Relaxed structures: CuGeO3

Films of CuGeO3 with (010) faces were cut to different thicknesses. Each has the bulk's composition, and bare surfaces. The in-plane lattice was held at the bulk's, and all atoms relaxed.

CuGeO3 (P21/c), spin-polarized, relaxed in HSE06:
{"group": "P2_1/c", "cell": {"a": 4.869, "b": 6.767, "c": 6.228, "beta": 93.49}, "sites": [["Cu", "2a", 0, 0, 0], ["Cu", "2c", 0, 0, 0.5], ["Ge", "4e", 0.4972, 0.7021, 0.7531], ["O", "4e", 0.1553, 0.6129, 0.753], ["O", "4e", 0.3279, 0.2011, 0.0003], ["O", "4e", 0.3411, 0.5452, 0.1882]]}

CuGeO3 (P21/c), spin-polarized, relaxed in PBEsol:
{"group": "P2_1/c", "cell": {"a": 4.857, "b": 6.764, "c": 6.241, "beta": 93.58}, "sites": [["Cu", "2a", 0, 0, 0], ["Cu", "2c", 0, 0, 0.5], ["Ge", "4e", 0.4959, 0.7014, 0.7537], ["O", "4e", 0.1462, 0.6167, 0.7541], ["O", "4e", 0.3261, 0.1952, 0.0008], ["O", "4e", 0.3429, 0.5456, 0.1807]]}

CuGeO3 (P21/c), spin-polarized, relaxed in r2SCAN:
{"group": "P2_1/c", "cell": {"a": 4.856, "b": 6.756, "c": 6.237, "beta": 93.56}, "sites": [["Cu", "2a", 0, 0, 0], ["Cu", "2c", 0, 0, 0.5], ["Ge", "4e", 0.4965, 0.7026, 0.753], ["O", "4e", 0.1509, 0.6155, 0.7536], ["O", "4e", 0.328, 0.1976, 0.0008], ["O", "4e", 0.3431, 0.5447, 0.1841]]}

CuGeO3 (P21/c), spin-polarized, relaxed in r2SCAN+D3(BJ):
{"group": "P2_1/c", "cell": {"a": 4.836, "b": 6.735, "c": 6.222, "beta": 93.46}, "sites": [["Cu", "2a", 0, 0, 0], ["Cu", "2c", 0, 0, 0.5], ["Ge", "4e", 0.4968, 0.7029, 0.7529], ["O", "4e", 0.1498, 0.6167, 0.7538], ["O", "4e", 0.327, 0.197, 0.0012], ["O", "4e", 0.3438, 0.5445, 0.1834]]}

The (010) surface of CuGeO3 (P21/c), 6.8 Å film, spin-polarized, relaxed in HSE06:
20
Lattice="6.2273 0.004 0 -0.2999 4.8598 0 0 0 19.1055" pbc="T T F"
O -0.05 3.214 6.353
O 1.437 0.738 6.86
Cu 5.599 4.793 7.118
O 4.404 1.409 7.27
Ge 0.923 2.301 7.384
Cu 3.15 0.04 7.529
O 2.388 3.125 7.823
Ge 3.979 2.529 8.524
O 4.488 4.171 8.522
O 0.204 1.996 9.036
O 3.318 1.998 10.069
Ge 0.866 2.527 10.582
O 1.374 4.169 10.584
O 5.502 3.127 11.283
Cu 0.037 0.038 11.577
Ge 4.037 2.303 11.721
O 1.29 1.407 11.836
Cu 2.485 4.791 11.987
O 4.551 0.74 12.246
O 3.064 3.216 12.753

The (010) surface of CuGeO3 (P21/c), 6.8 Å film, spin-polarized, relaxed in PBEsol:
20
Lattice="6.2408 0 0 -0.3036 4.8479 0 0 0 19.1055" pbc="T T F"
O -0.078 3.22 6.354
O 1.455 0.719 6.803
O 4.428 1.403 7.227
Cu 5.629 4.79 7.173
Ge 0.921 2.281 7.371
Cu 3.165 0.041 7.524
O 2.394 3.116 7.833
Ge 4.006 2.503 8.53
O 4.488 4.187 8.549
O 0.157 1.98 9.028
O 3.278 1.98 10.078
Ge 0.886 2.503 10.575
O 1.368 4.187 10.557
O 5.514 3.116 11.272
Cu 0.044 0.041 11.582
Ge 4.041 2.281 11.735
O 1.307 1.403 11.878
Cu 2.509 4.79 11.932
O 4.576 0.719 12.303
O 3.042 3.22 12.751

The (010) surface of CuGeO3 (P21/c), 6.8 Å film, spin-polarized, relaxed in r2SCAN:
20
Lattice="6.2372 0.0012 0 -0.3025 4.8471 0 0 0 19.1055" pbc="T T F"
O -0.063 3.214 6.365
O 1.447 0.729 6.832
Cu 5.61 4.785 7.155
O 4.415 1.409 7.257
Ge 0.925 2.288 7.381
Cu 3.161 0.044 7.534
O 2.389 3.118 7.834
Ge 3.983 2.514 8.531
O 4.495 4.169 8.555
O 0.193 1.971 9.031
O 3.311 1.972 10.074
Ge 0.864 2.513 10.574
O 1.377 4.168 10.55
O 5.507 3.118 11.271
Cu 0.042 0.043 11.572
Ge 4.044 2.288 11.724
O 1.296 1.408 11.849
Cu 2.492 4.785 11.95
O 4.566 0.73 12.274
O 3.056 3.215 12.741

The (010) surface of CuGeO3 (P21/c), 6.8 Å film, spin-polarized, relaxed in r2SCAN+D3(BJ):
20
Lattice="6.2224 0.0071 0 -0.2972 4.8274 0 0 0 19.1055" pbc="T T F"
O -0.062 3.203 6.363
O 1.449 0.724 6.829
Cu 5.594 4.776 7.156
O 4.406 1.41 7.258
Ge 0.927 2.279 7.38
Cu 3.153 0.048 7.547
O 2.385 3.107 7.853
Ge 3.984 2.506 8.544
O 4.492 4.161 8.572
O 0.188 1.955 9.026
O 3.3 1.959 10.079
O 1.38 4.158 10.533
Ge 0.873 2.502 10.561
O 5.496 3.11 11.253
Cu 0.042 0.044 11.558
Ge 4.038 2.283 11.726
O 1.294 1.407 11.847
Cu 2.483 4.772 11.949
O 4.56 0.727 12.277
O 3.049 3.206 12.742

The (010) surface of CuGeO3 (P21/c), 10.1 Å film, spin-polarized, relaxed in HSE06:
30
Lattice="6.2273 0.004 0 -0.2999 4.8598 0 0 0 22.4873" pbc="T T F"
O 6.005 3.207 6.24
O 1.304 0.694 6.873
Cu 5.367 4.734 7.112
Ge 0.769 2.279 7.231
O 4.295 1.334 7.538
Cu 2.679 4.823 7.762
O 1.897 3.157 8.225
O 4.293 3.981 8.507
O 0.013 1.858 9.032
Ge 4.435 2.337 9.042
O 3.015 1.595 9.937
Ge 1.411 2.48 10.041
O 1.28 4.158 10.506
O 4.909 3.187 10.884
Cu 0 0 11.244
Cu 3.114 0.002 11.244
O 1.018 1.677 11.603
O 4.648 0.705 11.981
Ge 4.516 2.384 12.447
O 2.913 3.268 12.55
Ge 1.493 2.527 13.445
O 5.914 3.006 13.455
O 1.634 0.883 13.98
O 4.031 1.706 14.262
Cu 3.248 0.04 14.725
O 1.633 3.53 14.949
Ge 5.158 2.585 15.256
Cu 0.56 0.13 15.375
O 4.623 4.169 15.615
O -0.078 1.656 16.247

The (010) surface of CuGeO3 (P21/c), 10.1 Å film, spin-polarized, relaxed in PBEsol:
30
Lattice="6.2408 0 0 -0.3036 4.8479 0 0 0 22.4873" pbc="T T F"
O 6.027 3.206 6.253
O 1.367 0.668 6.827
Cu 5.426 4.735 7.15
Ge 0.802 2.255 7.226
O 4.315 1.35 7.521
Cu 2.718 4.81 7.764
O 1.967 3.132 8.228
O 4.336 4.022 8.538
O 0.042 1.831 9.024
Ge 4.463 2.339 9.061
O 3.035 1.571 9.972
Ge 1.43 2.485 10.046
O 1.267 4.196 10.47
O 4.943 3.16 10.865
Cu 0 0 11.244
Cu 3.12 0 11.244
O 0.994 1.688 11.622
O 4.67 0.652 12.017
Ge 4.507 2.363 12.441
O 2.902 3.277 12.516
Ge 1.474 2.508 13.427
O 5.895 3.017 13.464
O 1.602 0.826 13.949
O 3.971 1.716 14.259
Cu 3.219 0.038 14.723
O 1.622 3.498 14.966
Cu 0.512 0.113 15.338
Ge 5.135 2.593 15.261
O 4.571 4.18 15.66
O -0.09 1.642 16.234

The (010) surface of CuGeO3 (P21/c), 10.1 Å film, spin-polarized, relaxed in r2SCAN:
30
Lattice="6.2372 0.0012 0 -0.3025 4.8471 0 0 0 22.4873" pbc="T T F"
O 6.01 3.209 6.259
O 1.334 0.689 6.854
Cu 5.385 4.738 7.141
Ge 0.791 2.275 7.224
O 4.301 1.356 7.546
Cu 2.703 4.82 7.775
O 1.932 3.147 8.224
O 4.319 4.005 8.549
O 0.031 1.848 9.029
Ge 4.461 2.342 9.072
O 3.026 1.587 9.958
Ge 1.425 2.481 10.035
O 1.274 4.172 10.486
O 4.931 3.159 10.882
Cu 0 0 11.244
Cu 3.119 0.001 11.244
O 1.003 1.689 11.606
O 4.661 0.676 12.001
Ge 4.51 2.367 12.452
O 2.909 3.262 12.53
Ge 1.474 2.506 13.415
O 5.903 3 13.459
O 1.616 0.843 13.938
O 4.003 1.701 14.263
Cu 3.232 0.028 14.713
O 1.633 3.492 14.941
Cu 0.549 0.11 15.347
Ge 5.144 2.574 15.263
O 4.6 4.159 15.633
O -0.075 1.639 16.229

The (010) surface of CuGeO3 (P21/c), 10.1 Å film, spin-polarized, relaxed in r2SCAN+D3(BJ):
30
Lattice="6.2224 0.0071 0 -0.2972 4.8274 0 0 0 22.4873" pbc="T T F"
O 5.989 3.205 6.265
O 1.336 0.685 6.853
Cu 5.367 4.732 7.146
Ge 0.792 2.268 7.226
O 4.288 1.366 7.548
Cu 2.699 4.81 7.785
O 1.935 3.134 8.227
O 4.314 4.007 8.569
O 0.035 1.834 9.03
Ge 4.456 2.342 9.081
O 3.025 1.58 9.963
Ge 1.426 2.473 10.033
O 1.273 4.164 10.476
O 4.925 3.148 10.884
Cu 0 0 11.244
Cu 3.111 0.004 11.244
O 1 1.687 11.603
O 4.652 0.671 12.011
Ge 4.499 2.362 12.455
O 2.9 3.254 12.524
Ge 1.47 2.493 13.406
O 5.89 3.001 13.457
O 1.611 0.827 13.918
O 3.99 1.7 14.26
Cu 3.226 0.025 14.703
O 1.637 3.468 14.939
Cu 0.559 0.103 15.341
Ge 5.133 2.566 15.262
O 4.59 4.15 15.634
O -0.064 1.63 16.223

The (010) surface of CuGeO3 (P21/c), 13.5 Å film, spin-polarized, relaxed in HSE06:
40
Lattice="6.2273 0.004 0 -0.2999 4.8598 0 0 0 25.8691" pbc="T T F"
O -0.158 3.256 6.241
O 1.374 0.741 6.881
Cu 5.433 4.782 7.127
Ge 0.831 2.325 7.225
O 4.372 1.385 7.566
Cu 3.055 0.015 7.775
O 1.965 3.203 8.22
O 4.361 4.025 8.521
O 0.088 1.904 9.039
Ge 4.51 2.387 9.084
O 3.074 1.608 9.932
Ge 1.498 2.519 10.013
O 1.368 4.18 10.524
O 4.92 3.213 10.892
Cu 0.058 0.007 11.235
Cu 3.208 0.036 11.255
O 1.075 1.693 11.573
O 4.733 0.767 12.022
Ge 4.615 2.454 12.546
O 2.967 3.276 12.589
Ge 1.501 2.452 13.323
O -0.147 3.274 13.28
O 1.62 0.765 13.847
O 4.188 1.695 14.296
Cu 0.095 0.034 14.614
Cu 3.171 0.009 14.634
O 1.807 3.211 14.977
O 4.481 4.182 15.345
O -0.039 1.606 15.937
Ge 4.611 2.521 15.856
O 3.202 1.906 16.83
Ge 1.396 2.385 16.786
O 1.247 4.023 17.348
O 5.079 3.205 17.649
Cu 6.169 0.017 18.094
O 1.259 1.383 18.303
Ge 3.944 2.327 18.644
Cu 2.319 4.78 18.742
O 4.488 0.743 18.988
O 2.955 3.258 19.628

The (010) surface of CuGeO3 (P21/c), 13.5 Å film, spin-polarized, relaxed in PBEsol:
40
Lattice="6.2408 0 0 -0.3036 4.8479 0 0 0 25.8691" pbc="T T F"
O -0.172 3.257 6.248
O 1.414 0.713 6.831
Ge 0.844 2.302 7.217
Cu 5.47 4.78 7.158
O 4.373 1.394 7.541
Cu 3.075 0.012 7.774
O 2.017 3.177 8.213
O 4.386 4.062 8.548
O 0.096 1.881 9.02
Ge 4.519 2.384 9.095
O 3.077 1.582 9.957
Ge 1.498 2.522 10.017
O 1.337 4.214 10.486
O 4.947 3.19 10.88
Cu 0.042 0.007 11.238
Cu 3.19 0.035 11.266
O 1.028 1.697 11.58
O 4.735 0.715 12.048
Ge 4.609 2.433 12.544
O 2.95 3.275 12.558
Ge 1.489 2.433 13.325
O -0.17 3.275 13.311
O 1.615 0.715 13.822
O 4.148 1.697 14.289
Cu 0.069 0.035 14.603
Cu 3.163 0.007 14.631
O 1.826 3.19 14.989
O 4.458 4.214 15.383
O -0.043 1.582 15.912
Ge 4.619 2.522 15.852
O 3.217 1.881 16.849
Ge 1.398 2.384 16.774
O 1.265 4.062 17.321
O 5.138 3.177 17.656
Cu 6.195 0.012 18.095
O 1.252 1.394 18.328
Ge 3.964 2.302 18.652
Cu 2.35 4.78 18.711
O 4.534 0.713 19.038
O 2.948 3.257 19.621

The (010) surface of CuGeO3 (P21/c), 13.5 Å film, spin-polarized, relaxed in r2SCAN:
40
Lattice="6.2372 0.0012 0 -0.3025 4.8471 0 0 0 25.8691" pbc="T T F"
O -0.177 3.252 6.26
O 1.39 0.728 6.861
Ge 0.842 2.314 7.219
Cu 5.439 4.777 7.155
O 4.367 1.397 7.57
Cu 3.068 0.016 7.787
O 1.991 3.184 8.218
O 4.378 4.041 8.566
O 0.095 1.889 9.035
Ge 4.525 2.382 9.107
O 3.079 1.596 9.953
Ge 1.501 2.514 10.01
O 1.354 4.187 10.505
O 4.944 3.185 10.898
Cu 0.05 0.006 11.235
Cu 3.201 0.034 11.263
O 1.054 1.695 11.574
O 4.738 0.737 12.041
Ge 4.613 2.436 12.556
O 2.961 3.266 12.571
Ge 1.494 2.436 13.313
O -0.158 3.266 13.298
O 1.619 0.737 13.828
O 4.172 1.696 14.295
Cu 0.082 0.033 14.606
Cu 3.168 0.007 14.635
O 1.825 3.184 14.971
O 4.473 4.188 15.364
O -0.039 1.595 15.916
Ge 4.62 2.514 15.859
O 3.213 1.889 16.834
Ge 1.407 2.381 16.762
O 1.259 4.04 17.303
O 5.11 3.184 17.651
Cu 6.187 0.017 18.082
O 1.248 1.397 18.299
Ge 3.96 2.314 18.65
Cu 2.32 4.776 18.714
O 4.509 0.729 19.008
O 2.942 3.252 19.609

The (010) surface of CuGeO3 (P21/c), 13.5 Å film, spin-polarized, relaxed in r2SCAN+D3(BJ):
40
Lattice="6.2224 0.0071 0 -0.2972 4.8274 0 0 0 25.8691" pbc="T T F"
O -0.18 3.238 6.27
O 1.395 0.72 6.869
Ge 0.844 2.304 7.226
Cu 5.422 4.768 7.165
O 4.353 1.406 7.577
Cu 3.061 0.022 7.803
O 1.995 3.168 8.227
O 4.372 4.041 8.59
O 0.098 1.874 9.04
Ge 4.519 2.379 9.121
O 3.078 1.589 9.965
Ge 1.502 2.504 10.013
O 1.353 4.177 10.501
O 4.939 3.171 10.904
Cu 0.049 0.006 11.237
Cu 3.192 0.035 11.27
O 1.049 1.692 11.575
O 4.728 0.731 12.053
Ge 4.603 2.43 12.561
O 2.954 3.259 12.568
Ge 1.492 2.426 13.308
O -0.157 3.255 13.301
O 1.617 0.727 13.816
O 4.16 1.695 14.294
Cu 0.08 0.032 14.599
Cu 3.16 0.009 14.632
O 1.828 3.168 14.965
O 4.465 4.18 15.368
O -0.033 1.585 15.904
Ge 4.613 2.507 15.856
Ge 1.408 2.375 16.748
O 3.209 1.877 16.829
O 1.261 4.037 17.279
O 5.106 3.172 17.642
Cu 6.173 0.025 18.067
O 1.242 1.402 18.292
Ge 3.955 2.307 18.643
Cu 2.311 4.764 18.704
O 4.507 0.723 19
O 2.931 3.241 19.599
